Th4Si3GeSe4 (C2/m)

This crystal was derived from ThSiSe (I4/mmm) by replacing 25% of the Si by Ge in an ordered pattern.

Method
r2SCAN: meta-GGA DFT, gave the structure
HISS: hybrid DFT, relaxed for itself
PBEsol: plane-wave DFT, relaxed for itself
MACE-MPA-0: machine-learned potential, relaxed for itself

Computing times, on virtual CPUs of a shared AMD EPYC server
Method | k-points | One run
r2SCAN | 6×6×6 | 2.8 min on 1 CPU
PBEsol | 6×6×6 | 1.9 min on 1 CPU
HISS | 6×6×6 | 68 s on 12 CPUs
MACE-MPA-0 | n/a | under 1 s on 1 CPU
One run is the wall time to compute the 12-atom cell from scratch, at fixed geometry with those k-points, plus any analysis of its bands, orbitals and charges, which differs between methods.

HISS tends to make a metal's bands too wide and its moments too large, so a GGA is often nearer to measurement. HISS is a doubly range-separated hybrid on PBE, with exact exchange only at middle range. The density of states is a broadened average over interpolated bands, and can be 20% or more from the value at the Fermi level itself.

Properties
Property | r2SCAN | HISS | PBEsol | MACE-MPA-0
Formation energy (eV/atom) | −1.379 | n/a | −1.259 | −1.226
Volume per atom (Å³) | 23.82 | 23.50 | 22.91 | 23.60
Bulk modulus (GPa) | n/a | n/a | 101 | 89
Density of states within 0.4 eV of E_F (states/eV per atom) | 0.18 | 0.11 | 0.23 | n/a
Shear modulus (GPa) | n/a | n/a | 57 | 52
Debye temperature from elasticity (K) | n/a | n/a | 303 | 291

It has no band gap in r2SCAN. It has none in HISS either.

Stability
At 0 K, r2SCAN finds it unstable, with imaginary vibration at the zone centre (down to 184i cm⁻¹).

Structure
The crystal is monoclinic, C2/m (No. 12), with a = 5.682 Å, b = 17.707 Å, c = 5.682 Å, β = 90.2°. Its sites are Ge 2b (0, 1/2, 0); Si 2c (0, 0, 1/2), 2d (0, 1/2, 1/2), 2a (0, 0, 0); Se 8j (0.249, 0.3114, 0.250); Th 8j (0.249, 0.1307, 0.251).